Tetragonal Na2TaNbO6 from first principles

This crystal was built from Li2TaNbO6 (P4/m; itself made from LiTaO3 by substitution) by replacing Li by Na.

How was it computed?
Quantum ESPRESSO relaxed the cell in PBEsol, with GBRV 1.5 ultrasoft PBEsol pseudopotentials, cutoffs of 50 Ry for the orbitals and 400 Ry for the density, and Gaussian smearing of 0.02 eV. That geometry also served for the hybrid HSE06@PBE (GPAW) and mBJ (VASP). A copy was also relaxed with the machine-learned potential SevenNet-l3i5.

Computing times, on virtual CPUs of a shared server
Method | k-points | One run
PBEsol (Quantum ESPRESSO) | 5×5×7 | 2.3 min on 2 CPUs
mBJ (VASP) | 5×5×7 | not given
HSE06@PBE (GPAW) | 3×3×4 | not given
SevenNet-l3i5 | n/a | 1.2 s on 1 CPU
One run is the wall time to compute the 10-atom cell from scratch, at fixed geometry with those k-points, plus any analysis of its bands, orbitals and charges, which differs between methods.

A machine-learned potential finds that this structure, once disturbed, distorts and gains at least 6 meV per atom.

Where are the atoms?
The crystal is tetragonal (P4/m). Its primitive cell in extended XYZ format, in Å:
10
Lattice="5.4837 0 0 0 5.4837 0 0 0 3.9561" pbc="T T T"
Na 2.742 0 1.978
Na 0 2.742 1.978
O 0 0 1.978
O 3.834 1.09 0
O 1.09 1.65 0
O 2.742 2.742 1.978
O 4.393 3.834 0
O 1.65 4.393 0
Nb 0 0 0
Ta 2.742 2.742 0

What does the calculation predict?
Property | Method and value
Band gap (eV) | PBEsol gives 1.95, HSE06@PBE gives 3.83, mBJ gives 3.03
Formation energy (eV/atom) | PBEsol gives −2.637, SevenNet-l3i5 gives −2.526
Volume per atom (Å³) | PBEsol gives 11.90, SevenNet-l3i5 gives 12.38
Bulk modulus (GPa) | SevenNet-l3i5 gives 129

In PBEsol the gap is indirect; the valence edge is mainly O p; the conduction edge is mainly Nb d and Ta d.

What is known of its stability?
At 0 K, SevenNet-l3i5 finds it unstable, with imaginary vibration at the zone centre (down to 124i cm⁻¹).